Triclinic Sr2Co2Zn5F18 from first principles

The starting structure is that of Ba2Zn7F18 (P-1), with the Zn on one of its sites replaced by Co, and Ba replaced by Sr.

VASP relaxed the atoms and the lattice in PBE+U, with PBE PAW potentials (F, Co, Zn, Sr_sv), a 520 eV cutoff, Gaussian smearing of 0.05 eV, U = 3.32 eV on Co d and 4×4×3 k-points along the computed cell's own vectors. r2SCAN was run once at that geometry, with no U, from the same starting spins. The spins are collinear and spin–orbit coupling is left out, so no moment has an orbital part. An atom's moment is the part within a sphere round it, so the atoms' moments needn't add up to the cell's. In a test, such moments on V to Ni lay typically 0.2 to 0.4 μB from measured ordered moments. In a test, a search of spin orders like the one below ended with antiparallel spins for three in four known antiferromagnets, and with parallel ones for seven in eight ferromagnets.

Computing times, on virtual CPUs of a shared server
Method | k-points | Work | Runs | Total CPU time
PBE+U (VASP) | 4×4×3 | 1 cell of 27 atoms, relaxed | 5 | 27 h
r2SCAN (VASP) | 4×4×3 | 1 cell of 27 atoms, fixed geometry | 1 | 8.4 h
A total includes any relaxation, mostly from another method's geometry, and further runs for band edges, spin states, other properties or references, whose cells and meshes can differ.

The PBE+U formation energy is against the pure elements, each relaxed by the same method but with no U on Co. It includes the fitted corrections of Wang et al. (2021) that the Materials Project uses: −0.462 eV for each F and −1.638 eV for each Co. In a test on known compounds, such values lay typically 0.05 eV per atom from measured enthalpies, and over 0.18 in one case of ten. It doesn't show whether the crystal is stable against other compounds.

The crystal is triclinic (P-1). Its 27-atom cell in fractional coordinates:
a, b, c = 6.899, 7.383, 7.657 Å; α, β, γ = 93.53°, 95.23°, 114.07°
F 0.5106 0.529 0.3192
F 0.4894 0.471 0.6808
F 0.1104 0.7567 0.9213
F 0.8896 0.2433 0.0787
F 0.699 0.9763 0.555
F 0.301 0.0237 0.445
F 0.9544 0.732 0.5781
F 0.0456 0.268 0.4219
F 0.9148 0.8697 0.2388
F 0.0852 0.1303 0.7612
F 0.6989 0.8322 0.8821
F 0.3011 0.1678 0.1179
F 0.1523 0.6254 0.3092
F 0.8477 0.3746 0.6908
F 0.5141 0.9249 0.1896
F 0.4859 0.0751 0.8104
F 0.686 0.4888 0.011
F 0.314 0.5112 0.989
Co 0.6112 0.712 0.1217
Co 0.3888 0.288 0.8783
Zn 0 0 0.5
Zn 0.1965 0.8658 0.1734
Zn 0.8035 0.1342 0.8266
Zn 0.8121 0.6219 0.7902
Zn 0.1879 0.3781 0.2098
Sr 0.3307 0.7339 0.6334
Sr 0.6693 0.2661 0.3666

Spin moments in μB, in the same order of atoms:
PBE+U: 0.03 −0.03 0.00 0.00 0.00 0.00 0.00 0.00 0.02 −0.02 0.02 −0.02 0.00 0.00 0.03 −0.03 0.00 0.00 2.79 −2.79 0.00 0.00 0.00 0.00 0.00 0.00 0.00
r2SCAN: 0.03 −0.03 0.00 0.00 0.00 0.00 0.00 0.00 0.03 −0.03 0.03 −0.03 0.00 0.00 0.03 −0.03 0.00 0.00 2.76 −2.76 0.00 0.00 0.00 0.00 0.00 0.00 0.00

Net spin moment of the 27-atom cell: PBE+U gives 0.00 μB, r2SCAN gives 0.00 μB
Formation energy: PBE+U gives −2.885 eV/atom
Volume: PBE+U gives 13.05 Å³ per atom

In PBE+U the state given has antiparallel spins that cancel, and a gap at the computed k-points. Its spins started with sizes of 4 μB on Co. The crystal was first relaxed from a start with parallel spins, and one other pattern of signs was then tried at that geometry. That lay 1 meV per atom of Co below the first state, so it was relaxed in its turn and is the one given. The first had parallel spins, with a net moment of 6.00 μB for this cell. So small a difference leaves the true order open. The relaxation kept the symmetry of the atoms and their starting spins. Any distortions of under 0.02 Å were then averaged out.